Trigonal Gd2Fe17B3 from first principles

The starting structure is that of Y2Fe17C3 (R-3m), with Y replaced by Gd, and C replaced by B.

Method
VASP relaxed the atoms and the lattice in PBE+U, with PBE PAW potentials (B, Fe_pv, Gd), a 520 eV cutoff, Gaussian smearing of 0.1 eV, U = 6 eV on Gd f and 4×4×4 k-points along the computed cell's own vectors. The spins are collinear and spin–orbit coupling is left out, so no moment has an orbital part. An atom's moment is the part within a sphere round it, so the atoms' moments needn't add up to the cell's. In a test, such moments on V to Ni lay typically 0.2 to 0.4 μB from measured ordered moments. In a test, a search of spin orders like the one below ended with antiparallel spins for three in four known antiferromagnets, and with parallel ones for seven in eight ferromagnets.

Computing times, on virtual CPUs of a shared Intel Xeon server
Method | k-points | Work | Runs | Total CPU time
PBE+U (VASP) | 4×4×4 | 1 cell of 22 atoms, relaxed | 4 | 5.5 h
A total includes any relaxation, mostly from another method's geometry, and further runs for band edges, spin states, other properties or references, whose cells and meshes can differ.

The PBE+U formation energy is against the pure elements, each relaxed by the same method, and has no fitted corrections. In a test on known compounds, such values lay typically 0.05 eV per atom from measured enthalpies, and over 0.18 in one case of ten. It doesn't show whether the crystal is stable against other compounds.

Structure
The crystal is trigonal, R-3m (No. 166, hexagonal axes), with a = 8.744 Å, c = 12.499 Å. These and the sites are of the conventional cell, and the computed one has 22 atoms.

Element | Site | Position | Spin moment in PBE+U (μB)
B | 9e | 0, 1/2, 0 | −0.18
Fe | 9d | 0, 1/2, 1/2 | 2.48
Fe | 18f | 0, 0.2789, 0 | 1.85
Fe | 18h | 0.1625, 0.3250, 0.1758 | 2.21
Fe | 6c | 0, 0, 0.0957 | 2.65
Gd | 6c | 0, 0, 0.3443 | −7.06

Results
Property | Method and value
Net spin moment of the 22-atom cell | PBE+U gives 20.55 μB
Formation energy | PBE+U gives −0.073 eV/atom
Volume | PBE+U gives 12.54 Å³ per atom

In PBE+U the state given has antiparallel spins that don't cancel, and no gap or one of under 0.1 eV. Its spins started with sizes of 3 μB on Fe and 7 μB on Gd. The crystal was first relaxed from a start with the spin of Gd opposed to those of the 3d metals, and one other pattern of signs was then tried at that geometry. The first state is the one given. The other had parallel spins, with a net moment of 48.64 μB for this cell, and lay 27 meV per atom of Fe or Gd above it. An order that wasn't tried may lie lower. The relaxation kept the symmetry of the atoms and their starting spins. Any distortions of under 0.02 Å were then averaged out.